Relaxed structures: ZnB2O4

In ZnB2O4, every Zn atom was replaced by Mg, Pd or Pt. Each began in the structure of ZnB2O4, and the atoms and the lattice relaxed within its symmetry.

ZnB2O4 (C2/c), relaxed in r2SCAN (our DFT code):
{"group": "C2/c", "cell": {"a": 9.25, "b": 5.736, "c": 4.398, "beta": 106.01}, "sites": [["B", "8f", 0.19, 0.3914, 0.881], ["O", "8f", 0.1427, 0.4158, 0.5423], ["O", "8f", 0.1436, 0.1575, 0.9827], ["Zn", "4e", 0, 0.1821, 0.25]]}

ZnB2O4 (C2/c), relaxed in PBEsol (our DFT code):
{"group": "C2/c", "cell": {"a": 9.234, "b": 5.752, "c": 4.396, "beta": 105.73}, "sites": [["B", "8f", 0.19, 0.3913, 0.8807], ["O", "8f", 0.1426, 0.4156, 0.5418], ["O", "8f", 0.1434, 0.1578, 0.983], ["Zn", "4e", 0, 0.1836, 0.25]]}

ZnB2O4 (C2/c), relaxed in vdW-DF2 (VASP):
{"group": "C2/c", "cell": {"a": 9.434, "b": 6.08, "c": 4.441, "beta": 104.1}, "sites": [["B", "8f", 0.1941, 0.3921, 0.8857], ["O", "8f", 0.1436, 0.1677, 0.9859], ["O", "8f", 0.149, 0.4222, 0.5509], ["Zn", "4e", 0, 0.2028, 0.25]]}

ZnB2O4 (C2/c), relaxed in r2SCAN+rVV10 (our DFT code):
{"group": "C2/c", "cell": {"a": 9.236, "b": 5.671, "c": 4.404, "beta": 106.75}, "sites": [["B", "8f", 0.1886, 0.3917, 0.8789], ["O", "8f", 0.1411, 0.4142, 0.5393], ["O", "8f", 0.1435, 0.1549, 0.9807], ["Zn", "4e", 0, 0.1741, 0.25]]}

MgB2O4 (C2/c), relaxed in PBEsol (our DFT code):
{"group": "C2/c", "cell": {"a": 9.283, "b": 5.617, "c": 4.442, "beta": 108.04}, "sites": [["B", "8f", 0.1882, 0.3919, 0.8792], ["Mg", "4e", 0, 0.1702, 0.25], ["O", "8f", 0.1395, 0.4134, 0.5379], ["O", "8f", 0.143, 0.1512, 0.9765]]}

MgB2O4 (C2/c), relaxed in vdW-DF2 (VASP):
{"group": "C2/c", "cell": {"a": 9.416, "b": 5.701, "c": 4.502, "beta": 107.82}, "sites": [["B", "8f", 0.1875, 0.3927, 0.8778], ["Mg", "4e", 0, 0.17, 0.25], ["O", "8f", 0.1394, 0.4134, 0.5377], ["O", "8f", 0.1433, 0.152, 0.9791]]}

MgB2O4 (C2/c), relaxed in r2SCAN+rVV10 (our DFT code):
{"group": "C2/c", "cell": {"a": 9.246, "b": 5.575, "c": 4.436, "beta": 108.22}, "sites": [["B", "8f", 0.1875, 0.3921, 0.878], ["Mg", "4e", 0, "1/6", 0.25], ["O", "8f", 0.1389, 0.4122, 0.5366], ["O", "8f", 0.1427, 0.1503, 0.977]]}

PdB2O4 (C2/c), unstable to distortion according to a learned potential, relaxed in PBEsol (our DFT code):
{"group": "C2/c", "cell": {"a": 9.465, "b": 6.015, "c": 4.378, "beta": 102.77}, "sites": [["B", "8f", 0.193, 0.3948, 0.3875], ["O", "8f", 0.1474, 0.1687, 0.4878], ["O", "8f", 0.151, 0.4221, 0.0562], ["Pd", "4e", 0, 0.1689, 0.75]]}

PdB2O4 (C2/c), unstable to distortion according to a learned potential, relaxed in vdW-DF2 (VASP):
{"group": "C2/c", "cell": {"a": 9.777, "b": 6.249, "c": 4.465, "beta": 102.63}, "sites": [["B", "8f", 0.1955, 0.3962, 0.3918], ["O", "8f", 0.148, 0.174, 0.4846], ["O", "8f", 0.1566, 0.4278, 0.0652], ["Pd", "4e", 0, 0.1754, 0.75]]}

PdB2O4 (C2/c), unstable to distortion according to a learned potential, relaxed in r2SCAN+rVV10 (our DFT code):
{"group": "C2/c", "cell": {"a": 9.411, "b": 6.053, "c": 4.382, "beta": 103.18}, "sites": [["B", "8f", 0.1942, 0.3951, 0.3895], ["O", "8f", 0.1455, 0.1708, 0.4837], ["O", "8f", 0.1534, 0.4241, 0.0593], ["Pd", "4e", 0, 0.1719, 0.75]]}

PtB2O4 (C2/c), unstable to distortion according to a learned potential, relaxed in PBEsol (our DFT code):
{"group": "C2/c", "cell": {"a": 9.814, "b": 5.982, "c": 4.327, "beta": 100.1}, "sites": [["B", "8f", 0.1923, 0.3939, 0.3885], ["O", "8f", 0.1495, 0.42, 0.0582], ["O", "8f", 0.1547, 0.1685, 0.5043], ["Pt", "4e", 0, 0.1621, 0.75]]}

PtB2O4 (C2/c), unstable to distortion according to a learned potential, relaxed in vdW-DF2 (VASP):
{"group": "C2/c", "cell": {"a": 10.131, "b": 6.226, "c": 4.424, "beta": 100.03}, "sites": [["B", "8f", 0.195, 0.3954, 0.3933], ["O", "8f", 0.1547, 0.1738, 0.4994], ["O", "8f", 0.1558, 0.4262, 0.068], ["Pt", "4e", 0, 0.1666, 0.75]]}

PtB2O4 (C2/c), unstable to distortion according to a learned potential, relaxed in r2SCAN+rVV10 (our DFT code):
{"group": "C2/c", "cell": {"a": 9.718, "b": 6.034, "c": 4.341, "beta": 101.44}, "sites": [["B", "8f", 0.1939, 0.3942, 0.3889], ["O", "8f", 0.1517, 0.1711, 0.4959], ["O", "8f", 0.1525, 0.4223, 0.0584], ["Pt", "4e", 0, 0.1673, 0.75]]}

PdB2O4 (C2/c), held on the lattice of ZnB2O4, relaxed in r2SCAN (our DFT code) (doubtful):
{"group": "C2/c", "cell": {"a": 9.25, "b": 5.735, "c": 4.398, "beta": 106.01}, "sites": [["B", "8f", 0.1909, 0.3957, 0.8862], ["O", "8f", 0.1444, 0.1634, 0.9837], ["O", "8f", 0.1476, 0.4209, 0.5551], ["Pd", "4e", 0, 0.1635, 0.25]]}

PdB2O4 (C2/c), held on the lattice of ZnB2O4, relaxed in PBEsol (our DFT code):
{"group": "C2/c", "cell": {"a": 9.234, "b": 5.752, "c": 4.396, "beta": 105.73}, "sites": [["B", "8f", 0.1897, 0.3953, 0.8837], ["O", "8f", 0.1454, 0.4197, 0.5507], ["O", "8f", 0.1455, 0.1617, 0.9838], ["Pd", "4e", 0, 0.1607, 0.25]]}

PdB2O4 (C2/c), held on the lattice of ZnB2O4, relaxed in vdW-DF2 (VASP):
{"group": "C2/c", "cell": {"a": 9.434, "b": 6.077, "c": 4.441, "beta": 104.1}, "sites": [["B", "8f", 0.1925, 0.3961, 0.8883], ["O", "8f", 0.1458, 0.1685, 0.9793], ["O", "8f", 0.1513, 0.4255, 0.5594], ["Pd", "4e", 0, 0.1681, 0.25]]}

PdB2O4 (C2/c), held on the lattice of ZnB2O4, relaxed in r2SCAN+rVV10 (our DFT code):
{"group": "C2/c", "cell": {"a": 9.236, "b": 5.67, "c": 4.404, "beta": 106.76}, "sites": [["B", "8f", 0.1901, 0.3958, 0.8849], ["O", "8f", 0.1445, 0.1614, 0.9832], ["O", "8f", 0.1462, 0.4202, 0.5531], ["Pd", "4e", 0, 0.1613, 0.25]]}
